Cr7NiMo8B8 (Cm)

Cr7NiMo8B8 was modelled from Mo2B (I4/mcm) by making a 2 + 2 superlattice of Mo and Cr (001) planes, then replacing 12.5% of the Cr by Ni in an ordered pattern.

r2SCAN: meta-GGA DFT (our DFT code), gave the structure
HSE06: hybrid DFT (our DFT code), at the r2SCAN geometry
PBEsol: plane-wave DFT (our DFT code), relaxed for itself

Computing times, on virtual CPUs of a shared AMD EPYC server
Method | k-points | One run
r2SCAN (our DFT code) | 6×6×4 | 2.7 min on 2 CPUs
r2SCAN (VASP) | 6×6×4 | not given
PBEsol (our DFT code) | 6×6×4 | 3.2 min on 1 CPU
r2SCAN (our DFT code, second run) | 6×6×4 | 2.1 min on 2 CPUs
HISS (our DFT code) | 6×6×4 | 3.8 min on 12 CPUs
HSE06 (our DFT code) | 6×6×4 | 2.7 min on 12 CPUs
One run is the wall time to compute the 24-atom cell from scratch, at fixed geometry with those k-points, plus any analysis of its bands, orbitals and charges, which differs between methods.

The properties listed below are for a state with no moment on Cr or Ni. HSE06 tends to make a metal's bands too wide and its moments too large, so a GGA is often nearer to measurement. The density of states is a broadened average over interpolated bands, and can be 20% or more from the value at the Fermi level itself.

The crystal is monoclinic, Cm (No. 8), with a = 7.550 Å, b = 7.522 Å, c = 9.032 Å, β = 90.1°. Its sites are B 4b (0.251, 0.246, 0.126), 4b (0.248, 0.250, 0.625), 4b (0.249, 0.250, 0.337), 4b (0.251, 0.247, 0.911); Ni 2a (0.340, 0, 0.011); Mo 2a (0.325, 0, 0.488), 2a (0.829, 0, 0.761), 2a (0.668, 0, 0.487), 2a (0.171, 0, 0.763), 4b (0.498, 0.328, 0.487), 4b (0.500, 0.170, 0.764); Cr 2a (0.832, 0, 0.238), 2a (0.675, 0, 0.012), 2a (0.159, 0, 0.240), 4b (0.003, 0.163, 0.013), 4b (0.000, 0.335, 0.236).

Method | Formation energy (eV/atom) | Volume per atom (Å³) | Density of states within 0.4 eV of E_F (states/eV per atom)
r2SCAN | −0.220 | 10.69 | 0.67
HSE06 | n/a | n/a | 0.48
PBEsol | −0.335 | 10.54 | 0.72

It has no band gap in r2SCAN, and the states at the Fermi level are mainly Cr d and Mo d. It has none in HISS or HSE06 either.

At 0 K, the machine-learned potential PET-OMat-S finds no imaginary vibration at the zone centre. Its r2SCAN energy of mixing from CrMoB and NiMoB in the P4/nbm structure is +8 meV/atom.